Computed properties of In2GaBP3Sb (Amm2)

In2GaBP3Sb was built from Al3BP3Sb (Amm2; itself made from AlP by substitution) by replacing Al by In, then replacing 33.3% of the In by Ga in an ordered pattern.

Method
HSE06: hybrid DFT (our DFT code), gave the structure
r2SCAN: meta-GGA DFT (our DFT code), relaxed for itself
r2SCAN+SOC: meta-GGA DFT (our DFT code), relaxed for itself

Computing times, on virtual CPUs of a shared AMD EPYC server
Method | k-points | One run
HSE06 (our DFT code) | 6×4×4 | 78 s on 2 CPUs
r2SCAN (our DFT code) | 6×4×4 | 51 s on 1 CPU
r2SCAN+SOC (our DFT code) | 6×4×4 | 69 s on 1 CPU
TM (VASP) | 6×4×4 | not given
r2SCAN0 (VASP) | 4×3×3 | not given
One run is the wall time to compute the 8-atom cell from scratch, at fixed geometry with those k-points, plus any analysis of its bands, orbitals and charges, which differs between methods. Semilocal runs correct the energies, forces and stresses of r2SCAN0 (VASP) for a coarse k-mesh, and a single run's time leaves them out.

The formation energy's elemental references include orthorhombic P.

Structure
The crystal is orthorhombic (Amm2). Its primitive cell in extended XYZ format, in Å:
8
Lattice="3.9589 0 0 0 3.905 5.7542 0 -3.905 5.7542" pbc="T T T"
B 0 0 5.6
Ga 0 0 0.005
In 1.979 -1.847 2.964
In 1.979 1.847 2.964
P 1.979 0 1.281
P 0 -1.732 4.535
P 0 1.732 4.535
Sb 1.979 0 6.885

Properties
Property | Method and value
Band gap (eV) | HSE06 gives 0.96, r2SCAN gives 0.53, r2SCAN+SOC gives 0.47
Formation energy (eV/atom) | HSE06 gives −0.126, r2SCAN gives −0.147, r2SCAN+SOC gives −0.149
Volume per atom (Å³) | HSE06 gives 22.24, r2SCAN gives 22.33, r2SCAN+SOC gives 22.32
Harmonic-mean hole mass (m_e) | r2SCAN gives 0.18, r2SCAN+SOC gives 0.16

In HSE06 the gap is direct. r2SCAN0 typically makes a semiconductor's gap 0.7 eV too wide. The hybrid r2SCAN0 in the program VASP disagrees on the band gap, giving 1.78 eV. All-electron LDA (VWN) in the program FLEUR disagrees on the band gap, giving 0.13 eV.

Stability
At 0 K, HSE06 finds no imaginary vibration at the zone centre. Its HSE06 energy of mixing from In3BP3Sb and Ga3BP3Sb in the Amm2 structure is +30 meV/atom.